Mg3ZnIn4As4Se4 (R3m)

Mg3ZnIn4As4Se4 was derived from ZnInAsSe (R3m) by replacing 75% of the Zn by Mg in an ordered pattern.

Method
VASP relaxed the cell in HSE06, with PBE PAW potentials (Mg, Zn, As, Se, In_d), a 450 eV cutoff, Gaussian smearing of 0.02 eV, 25% exact exchange screened at 0.2 1/Å, and energies, forces and stresses corrected to twice the k-points along each axis by r2SCAN's change. A copy was also relaxed with r2SCAN (VASP) and the machine-learned potential PET-OMat-S.

Computing times, on virtual CPUs of a shared AMD EPYC server
Method | k-points | One run
HSE06 (VASP) | 2×2×2 | 5.4 min on 8 CPUs
r2SCAN (VASP) | 4×4×4 | 3.8 min on 12 CPUs
CAM-B3LYP (VASP) | 2×2×2 | 6 min on 12 CPUs
PET-OMat-S | n/a | under 1 s on 1 CPU
One run is the wall time to compute the 16-atom cell from scratch, at fixed geometry with those k-points, plus any analysis of its bands, orbitals and charges, which differs between methods. Semilocal runs correct the energies, forces and stresses of HSE06 (VASP) for a coarse k-mesh, and a single run's time leaves them out.

The HSE06 k-mesh is coarse, which can put its gap about 0.05 eV off.

Properties
Method | Band gap (eV) | Formation energy (eV/atom) | Volume per atom (Å³) | Bulk modulus (GPa)
HSE06 | 1.27 | −0.768 | 27.19 | n/a
r2SCAN | 0.93 | −0.793 | 27.14 | n/a
PET-OMat-S | n/a | −0.621 | 28.12 | 47

In HSE06 the gap is direct in this ordered cell; the valence edge is mainly As p; the conduction edge is mainly In s and As s. CAM-B3LYP typically makes a semiconductor's gap 2.5 eV too wide. The hybrid CAM-B3LYP in the program VASP disagrees on the band gap, giving 3.65 eV. PBEsol in the program VASP disagrees on the band gap, giving 0.41 eV.

Stability
At 0 K, PET-OMat-S finds no imaginary vibration at the zone centre.

Structure
data_Mg3ZnIn4As4Se4
_symmetry_space_group_name_H-M 'R3m'
_symmetry_Int_Tables_number 160
_cell_length_a 8.511
_cell_length_b 8.511
_cell_length_c 20.808
_cell_angle_alpha 90
_cell_angle_beta 90
_cell_angle_gamma 120
loop_
_atom_site_label
_atom_site_fract_x
_atom_site_fract_y
_atom_site_fract_z
Mg1 0.3328 0.1664 0.1691
Zn1 0 0 0.4969
As1 0.3327 0.1664 0.0444
As2 0 0 0.3776
Se1 0.1713 0.3427 0.2073
Se2 0 0 0.875
In1 0.5013 0.0026 0.0028
In2 0 0 0.003